Relaxed structures: Hf3VSe6Te2

Sheets with different numbers of (100) layers were taken from layered Hf3VSe6Te2, stacked as in the bulk. Indices refer to the conventional cell of the ordered crystal (Pm). Each sheet stands free in vacuum, and its atoms and in-plane lattice relaxed.

Hf3VSe6Te2 (Pm), spin-polarized, relaxed in rVV10:
{"group": "Pm", "cell": {"a": 6.375, "b": 7.53, "c": 6.52, "beta": 90.12}, "sites": [["Hf", "1a", 0.9937, 0, 0.5047], ["Hf", "2c", 0.0027, 0.2549, 0.0018], ["Se", "1a", 0.7511, 0, 0.8365], ["Se", "1b", 0.2465, 0.5, 0.1774], ["Se", "2c", 0.2404, 0.2611, 0.6587], ["Se", "2c", 0.7577, 0.2571, 0.336], ["Te", "1a", 0.2977, 0, 0.1676], ["Te", "1b", 0.7087, 0.5, 0.8176], ["V", "1b", 0.0006, 0.5, 0.5032]]}

A sheet of Hf3VSe6Te2 (Pm), 1 layer, spin-polarized, relaxed in r2SCAN+D3(BJ):
12
Lattice="7.4488 0 0 0 6.4726 0 0 0 16.7552" pbc="T T F"
Te 3.724 5.301 6.516
Se 1.891 2.175 6.844
Se 5.558 2.175 6.844
Se 0 5.428 6.797
Hf 0 3.281 8.338
Hf 1.894 0.012 8.365
Hf 5.555 0.012 8.365
V 3.724 3.216 8.364
Se 3.724 1.123 9.891
Se 1.945 4.279 9.857
Se 5.503 4.279 9.857
Te 0 1.085 10.246

A sheet of Hf3VSe6Te2 (Pm), 1 layer, spin-polarized, relaxed in rVV10:
12
Lattice="7.5069 0 0 0 6.5029 0 0 0 16.7552" pbc="T T F"
Te 3.753 5.318 6.477
Se 1.918 2.188 6.814
Se 5.589 2.188 6.814
Se 0 5.454 6.767
Hf 0 3.294 8.337
V 3.753 3.254 8.341
Hf 1.914 0.008 8.374
Hf 5.593 0.008 8.374
Se 3.753 1.153 9.919
Se 1.977 4.284 9.893
Se 5.53 4.284 9.893
Te 0 1.081 10.284

A sheet of Hf3VSe6Te2 (Pm), 2 layers, spin-polarized, relaxed in r2SCAN+D3(BJ) (doubtful: the run may have ended in a false, metastable or unconverged electronic or spin state):
24
Lattice="7.4382 0 0 0 6.4567 0 0 0 23.1312" pbc="T T F"
Te 3.719 5.275 6.496
Se 1.902 2.167 6.811
Se 5.536 2.167 6.811
Se 0 5.416 6.761
Hf 1.891 0.014 8.338
Hf 5.547 0.014 8.338
Hf 0 3.263 8.282
V 3.719 3.221 8.371
Se 1.928 4.262 9.833
Se 5.511 4.262 9.833
Se 3.719 1.118 9.876
Te 0 1.087 10.198
Te 3.719 5.279 12.92
Se 1.896 2.156 13.249
Se 5.542 2.156 13.249
Se 0 5.392 13.205
V 3.719 3.202 14.722
Hf 0 3.257 14.758
Hf 1.892 6.445 14.779
Hf 5.547 6.445 14.779
Se 3.719 1.135 16.287
Se 1.957 4.249 16.264
Se 5.481 4.249 16.264
Te 0 1.065 16.658

A sheet of Hf3VSe6Te2 (Pm), 2 layers, spin-polarized, relaxed in rVV10:
24
Lattice="7.5128 0 0 0 6.5059 0 0 0 23.1312" pbc="T T F"
Te 3.756 5.304 6.463
Se 0 5.456 6.731
Se 1.935 2.186 6.782
Se 5.578 2.186 6.782
Hf 1.915 0.012 8.341
Hf 5.598 0.012 8.341
Hf 0 3.281 8.269
V 3.756 3.269 8.365
Se 3.756 1.146 9.907
Se 1.958 4.281 9.867
Se 5.555 4.281 9.867
Te 0 1.089 10.229
Te 3.756 5.319 12.889
Se 1.921 2.177 13.215
Se 5.592 2.177 13.215
Se 0 5.433 13.176
V 3.756 3.246 14.716
Hf 0 3.284 14.753
Hf 1.914 6.5 14.784
Hf 5.599 6.5 14.784
Se 3.756 1.146 16.32
Se 1.982 4.271 16.296
Se 5.531 4.271 16.296
Te 0 1.066 16.692
